Computed properties of Ba2Mg2Te3Se (Pm)

Ba2Mg2Te3Se was modelled from BaSrTe2 (R3m) by replacing Sr by Mg, then replacing 25% of the Te by Se in an ordered pattern.

Method
Our DFT code relaxed the cell in r2SCAN, with our DFT code's soft PAW datasets, plane waves to 500 eV, Gaussian smearing of 0.02 eV. That geometry also served for the hybrid HSE06 (our DFT code). A copy was also relaxed with PBEsol (our DFT code).

Computing times, on virtual CPUs of a shared AMD EPYC server
Method | k-points | One run
r2SCAN (our DFT code) | 6×3×3 | 86 s on 1 CPU
PBEsol (our DFT code) | 6×3×3 | 44 s on 1 CPU
TASK (GPAW) | 6×3×3 | not given
HSE06 (our DFT code) | 3×2×2 | 67 s on 1 CPU
One run is the wall time to compute the 8-atom cell from scratch, at fixed geometry with those k-points, plus any analysis of its bands, orbitals and charges, which differs between methods.

Spin-orbit coupling is left out of the properties listed below, though the crystal holds Te.

Structure
The crystal is monoclinic (Pm). Its primitive cell in POSCAR format:
Ba2Mg2Te3Se
1.0
-2.2137 -3.8343 0
-6.6564 3.8431 -0.0032
2.2161 -1.2794 -7.6389
Mg Se Te Ba
2 1 3 2
Direct
0.5 0.6908 0.5153
0 0.1593 0.5133
0.5 0.0706 0.7115
0 0.5673 0.7075
0 0.768 0.2987
0.5 0.2621 0.2996
0 0.0025 0.9881
0.5 0.49 0.9978

Properties
Property | Method and value
Band gap (eV) | r2SCAN gives 1.85, HSE06 gives 2.18, PBEsol gives 1.36
Formation energy (eV/atom) | r2SCAN gives −1.524, PBEsol gives −1.307
Volume per atom (Å³) | r2SCAN gives 32.50, PBEsol gives 31.25
Mean static permittivity | r2SCAN gives 17.2, PBEsol gives 16.4

In r2SCAN the gap is nearly direct in this ordered cell; the valence edge is mainly Te p; the conduction edge is mainly Ba d. TASK in the program GPAW disagrees on the band gap, giving 2.77 eV.

Stability
At 0 K, r2SCAN finds no imaginary vibration at the zone centre. Its r2SCAN energy of mixing from BaMgTe2 and BaMgSe2 in the R3m structure is +9 meV/atom.